Orthorhombic Co2PAs from first principles

The starting structure is that of FeAs (Pnma), with Fe replaced by Co and half of the As replaced by P in one ordered arrangement.

How was it computed?
GPAW relaxed the cell in PBEsol, with GPAW's PBE PAW data sets, plane waves to 650 eV, Gaussian smearing of 0.1 eV. A copy was also relaxed with the machine-learned potential SevenNet-l3i5.

Computing times, on virtual CPUs of a shared server
Method | k-points | One run
PBEsol (GPAW) | 12×7×7 | 2.3 min on 4 CPUs
SevenNet-l3i5 | n/a | under 1 s on 1 CPU
One run is the wall time to compute the 8-atom cell from scratch, at fixed geometry with those k-points, plus any analysis of its bands, orbitals and charges, which differs between methods.

The density of states is a broadened average over interpolated bands, and can be 20% or more from the value at the Fermi level itself. The properties listed below are for a state with no moment on Co. The formation energy's elemental references include orthorhombic P.

Where are the atoms?
The crystal is orthorhombic (Pmn21). Its primitive cell in JSON:
{"lattice_angstrom": [[3.3138, 0.0, 0.0], [0.0, 5.1957, 0.0], [0.0, 0.0, 5.5932]], "species": ["P", "P", "Co", "Co", "Co", "Co", "As", "As"], "fractional": [[0.0, 0.9463, 0.4136], [0.5, 0.0537, 0.9136], [0.0, 0.767, 0.8058], [0.5, 0.7615, 0.1957], [0.5, 0.233, 0.3058], [0.0, 0.2385, 0.6957], [0.5, 0.555, 0.5848], [0.0, 0.445, 0.0848]]}

What does the calculation predict?
Property | Method and value
Formation energy (eV/atom) | PBEsol gives −0.518, SevenNet-l3i5 gives −0.474
Volume per atom (Å³) | PBEsol gives 12.04, SevenNet-l3i5 gives 12.40
Bulk modulus (GPa) | SevenNet-l3i5 gives 159
Density of states at E_F (states/eV per atom) | PBEsol gives 0.53

It has no band gap in PBEsol, and the states at the Fermi level are mainly Co d.

What is known of its stability?
At 0 K, PBEsol in the program VASP finds no imaginary vibration at the zone centre.